Relaxed structures: CdZnTe2

Biaxial strain was applied to CdZnTe2 in the (0001) plane. Positive strain is tensile. The atoms and the rest of the lattice relaxed, so that the only stress is the imposed one.

CdZnTe2 (P3m1), -1% biaxial strain in the (0001) plane, relaxed in r2SCAN (VASP):
{"group": "P3m1", "cell": {"a": 4.415, "c": 7.44}, "sites": [["Cd", "1c", "2/3", "1/3", 0.0077], ["Te", "1a", 0, 0, 0.8556], ["Te", "1c", "2/3", "1/3", 0.387], ["Zn", "1a", 0, 0, 0.4996]]}

CdZnTe2 (P3m1), +1% biaxial strain in the (0001) plane, relaxed in r2SCAN (VASP):
{"group": "P3m1", "cell": {"a": 4.504, "c": 7.349}, "sites": [["Cd", "1c", "2/3", "1/3", 0.0037], ["Te", "1a", 0, 0, 0.8591], ["Te", "1c", "2/3", "1/3", 0.3891], ["Zn", "1a", 0, 0, 0.4981]]}

CdZnTe2 (P3m1), +2% biaxial strain in the (0001) plane, relaxed in r2SCAN (VASP):
{"group": "P3m1", "cell": {"a": 4.549, "c": 7.306}, "sites": [["Cd", "1c", "2/3", "1/3", 0.0017], ["Te", "1a", 0, 0, 0.8608], ["Te", "1c", "2/3", "1/3", 0.39], ["Zn", "1a", 0, 0, 0.4975]]}

CdZnTe2 (P3m1), +2% biaxial strain in the (0001) plane, relaxed in PBE (Quantum ESPRESSO):
{"group": "P3m1", "cell": {"a": 4.601, "c": 7.37}, "sites": [["Cd", "1c", "2/3", "1/3", 0.0014], ["Te", "1a", 0, 0, 0.8616], ["Te", "1c", "2/3", "1/3", 0.3899], ["Zn", "1a", 0, 0, 0.4971]]}

CdZnTe2 (P3m1), +2% biaxial strain in the (0001) plane, other dimensions held, relaxed in r2SCAN (VASP):
{"group": "P3m1", "cell": {"a": 4.549, "c": 7.394}, "sites": [["Cd", "1c", "2/3", "1/3", 0.0028], ["Te", "1a", 0, 0, 0.8598], ["Te", "1c", "2/3", "1/3", 0.389], ["Zn", "1a", 0, 0, 0.4983]]}

CdZnTe2 (P3m1), +2% biaxial strain in the (0001) plane, other dimensions held, relaxed in PBE (Quantum ESPRESSO):
{"group": "P3m1", "cell": {"a": 4.601, "c": 7.463}, "sites": [["Cd", "1c", "2/3", "1/3", 0.0023], ["Te", "1a", 0, 0, 0.8606], ["Te", "1c", "2/3", "1/3", 0.3887], ["Zn", "1a", 0, 0, 0.4984]]}
